Relaxed structures: Ga6PAs5

One point defect at a time was put into Ga6PAs5: Ga vacancy (site 3 of 3); As vacancy (site 1 of 2). The perfect cell has 36 atoms. Its lattice was held, and the atoms relaxed.

Ga6PAs5 (P31m), relaxed in r2SCAN:
{"group": "P31m", "cell": {"a": 6.872, "c": 6.543}, "sites": [["As", "2b", "1/3", "2/3", 0.126], ["As", "3c", 0, 0.6694, 0.6263], ["Ga", "1a", 0, 0, 0.4892], ["Ga", "2b", "1/3", "2/3", 0.5016], ["Ga", "3c", 0, 0.6754, 0.0024], ["P", "1a", 0, 0, 0.1255]]}

Ga6PAs5 (P31m), relaxed in PBEsol:
{"group": "P31m", "cell": {"a": 6.861, "c": 6.529}, "sites": [["As", "2b", "1/3", "2/3", 0.8741], ["As", "3c", 0, 0.6696, 0.3737], ["Ga", "1a", 0, 0, 0.5112], ["Ga", "2b", "1/3", "2/3", 0.4982], ["Ga", "3c", 0, 0.6757, 0.9975], ["P", "1a", 0, 0, 0.8747]]}

Ga6PAs5 (P31m), relaxed in r2SCAN+D3(BJ):
{"group": "P31m", "cell": {"a": 6.838, "c": 6.512}, "sites": [["As", "2b", "1/3", "2/3", 0.874], ["As", "3c", 0, 0.6695, 0.3736], ["Ga", "1a", 0, 0, 0.5109], ["Ga", "2b", "1/3", "2/3", 0.4984], ["Ga", "3c", 0, 0.6754, 0.9977], ["P", "1a", 0, 0, 0.8745]]}

A neutral Ga vacancy (site 3 of 3) in Ga6PAs5 (P31m), 36-atom cell, spin-polarized, relaxed in r2SCAN:
{"group": "R3", "cell": {"a": 11.902, "c": 19.629}, "sites": [["As", "3a", 0, 0, 0.0418], ["As", "3a", 0, 0, 0.3747], ["As", "3a", 0, 0, 0.7218], ["As", "9b", 0.0008, 0.335, 0.3747], ["As", "9b", 0.1045, 0.893, 0.8744], ["As", "9b", 0.1097, 0.8867, 0.2088], ["As", "9b", 0.1098, 0.8876, 0.5421], ["Ga", "3a", 0, 0, 0.1666], ["Ga", "3a", 0, 0, 0.4994], ["Ga", "9b", 0.004, 0.3372, 0.5001], ["Ga", "9b", 0.0046, 0.667, 0.496], ["Ga", "9b", 0.103, 0.8881, 0.6685], ["Ga", "9b", 0.1075, 0.5585, 0.6657], ["Ga", "9b", 0.1077, 0.5581, 0.0011], ["P", "9b", 0.0005, 0.6685, 0.7079]]}

A neutral Ga vacancy (site 3 of 3) in Ga6PAs5 (P31m), 36-atom cell, spin-polarized, relaxed in PBEsol:
{"group": "R3", "cell": {"a": 11.883, "c": 19.586}, "sites": [["As", "3a", 0, 0, 0.0422], ["As", "3a", 0, 0, 0.3745], ["As", "3a", 0, 0, 0.7254], ["As", "9b", 0.0003, 0.3349, 0.3746], ["As", "9b", 0.1001, 0.8973, 0.8728], ["As", "9b", 0.1097, 0.8865, 0.2089], ["As", "9b", 0.1099, 0.8875, 0.5424], ["Ga", "3a", 0, 0, 0.1671], ["Ga", "3a", 0, 0, 0.4992], ["Ga", "9b", 0.0002, 0.6721, 0.8294], ["Ga", "9b", 0.0005, 0.3288, 0.8337], ["Ga", "9b", 0.1023, 0.8886, 0.669], ["Ga", "9b", 0.1073, 0.558, 0.0012], ["Ga", "9b", 0.1074, 0.8825, 0.998], ["P", "9b", 0.0009, 0.6685, 0.7078]]}

A neutral Ga vacancy (site 3 of 3) in Ga6PAs5 (P31m), 36-atom cell, spin-polarized, relaxed in r2SCAN+D3(BJ):
{"group": "R3", "cell": {"a": 11.844, "c": 19.537}, "sites": [["As", "3a", 0, 0, 0.042], ["As", "3a", 0, 0, 0.3746], ["As", "3a", 0, 0, 0.7226], ["As", "9b", 0.0005, 0.3349, 0.3747], ["As", "9b", 0.103, 0.8946, 0.8739], ["As", "9b", 0.1097, 0.8867, 0.2088], ["As", "9b", 0.1099, 0.8876, 0.5423], ["Ga", "3a", 0, 0, 0.1668], ["Ga", "3a", 0, 0, 0.4994], ["Ga", "9b", 0.0001, 0.3291, 0.8335], ["Ga", "9b", 0.0049, 0.6668, 0.4961], ["Ga", "9b", 0.103, 0.8882, 0.6686], ["Ga", "9b", 0.1076, 0.5581, 0.0011], ["Ga", "9b", 0.1079, 0.8825, 0.9987], ["P", "9b", 0.0007, 0.6684, 0.7079]]}

A neutral As vacancy (site 1 of 2) in Ga6PAs5 (P31m), 36-atom cell, spin-polarized, relaxed in r2SCAN:
35
Lattice="3.4359 5.9511 -6.543 3.4359 -5.9511 -6.543 -6.8717 0 -6.543" pbc="T T T"
As -1.11 -1.872 -17.156
As 2.177 0.025 -17.156
Ga -0.2 0.346 -16.308
P -0.025 0.043 -13.901
Ga -1.088 -1.921 -13.075
Ga 2.207 -0.018 -13.075
Ga -1.12 1.94 -13.002
As 2.309 -4 -10.646
As -1.197 -1.981 -10.616
As -4.558 -0.094 -10.61
As 2.314 0.046 -10.616
As -1.138 1.971 -10.573
As 2.361 3.9 -10.61
Ga -0.007 -3.971 -9.876
Ga 3.443 -1.979 -9.876
Ga -3.579 -2.314 -9.841
Ga 3.793 1.942 -9.841
Ga -3.45 1.989 -9.811
Ga 0.002 3.983 -9.811
Ga 0.004 -0.007 -9.722
As -0.05 -3.965 -7.371
As -3.451 -2.007 -7.356
As 3.459 -1.939 -7.371
As -3.441 1.989 -7.359
As 3.463 1.985 -7.356
As -0.003 3.974 -7.359
P 0.001 -0.002 -7.349
Ga 2.316 -4.011 -6.954
Ga -1.117 1.934 -6.568
Ga -1.131 -1.912 -6.522
Ga -4.62 0.004 -6.529
Ga 2.221 0.023 -6.522
Ga 2.307 4.003 -6.529
Ga 0.02 -0.035 -3.251
P 0.021 -0.036 -0.829

A neutral As vacancy (site 1 of 2) in Ga6PAs5 (P31m), 36-atom cell, spin-polarized, relaxed in PBEsol:
35
Lattice="3.4303 5.9415 -6.5287 3.4303 -5.9415 -6.5287 -6.8606 0 -6.5287" pbc="T T T"
As -1.104 -1.875 -17.117
As 2.176 0.019 -17.117
Ga -0.19 0.329 -16.271
P -0.022 0.038 -13.868
Ga -1.086 -1.918 -13.04
Ga 2.204 -0.019 -13.04
Ga -1.117 1.934 -12.97
As 2.3 -3.984 -10.625
As -1.23 -1.981 -10.585
As -4.553 -0.098 -10.589
As 2.33 0.075 -10.585
As 2.361 3.894 -10.589
As -1.135 1.965 -10.545
Ga -0.013 -3.959 -9.856
Ga 3.435 -1.968 -9.856
Ga -3.635 -2.35 -9.838
Ga -3.445 1.979 -9.786
Ga 3.852 1.973 -9.838
Ga 0.009 3.973 -9.786
Ga 0.007 -0.012 -9.702
As -0.055 -3.959 -7.354
As -3.451 -2.01 -7.356
As 3.456 -1.932 -7.354
As 3.467 1.984 -7.356
P 0.001 -0.002 -7.335
As -3.436 1.983 -7.339
As 0.001 3.967 -7.339
Ga 2.31 -4 -6.901
Ga -1.114 1.929 -6.557
Ga -1.133 -1.906 -6.513
Ga -4.617 -0.003 -6.518
Ga 2.217 0.028 -6.513
Ga 2.311 3.997 -6.518
Ga 0.014 -0.024 -3.242
P 0.018 -0.032 -0.825

A neutral As vacancy (site 1 of 2) in Ga6PAs5 (P31m), 36-atom cell, spin-polarized, relaxed in r2SCAN+D3(BJ):
35
Lattice="3.4191 5.922 -6.5125 3.4191 -5.922 -6.5125 -6.8381 0 -6.5125" pbc="T T T"
As -1.105 -1.858 -17.076
As 2.161 0.028 -17.076
Ga -0.212 0.367 -16.244
P -0.027 0.047 -13.846
Ga -1.082 -1.907 -13.018
Ga 2.193 -0.017 -13.018
Ga -1.116 1.933 -12.941
As 2.301 -3.985 -10.597
As -1.189 -1.971 -10.567
As -4.532 -0.101 -10.559
As 2.301 0.045 -10.567
As 2.353 3.874 -10.559
As -1.133 1.962 -10.524
Ga -0.004 -3.952 -9.827
Ga -3.561 -2.32 -9.804
Ga 3.424 -1.973 -9.827
Ga 3.79 1.924 -9.804
Ga -3.435 1.98 -9.765
Ga 0.003 3.965 -9.765
Ga 0.003 -0.005 -9.674
As -0.048 -3.945 -7.332
As -3.434 -1.997 -7.329
As 3.441 -1.931 -7.332
P 0.001 -0.002 -7.313
As -3.424 1.981 -7.325
As 3.447 1.975 -7.329
As -0.003 3.956 -7.325
Ga 2.304 -3.991 -6.892
Ga -1.127 -1.903 -6.49
Ga -4.597 0.004 -6.499
Ga 2.211 0.025 -6.49
Ga -1.111 1.925 -6.538
Ga 2.295 3.983 -6.499
Ga 0.022 -0.038 -3.231
P 0.02 -0.035 -0.82
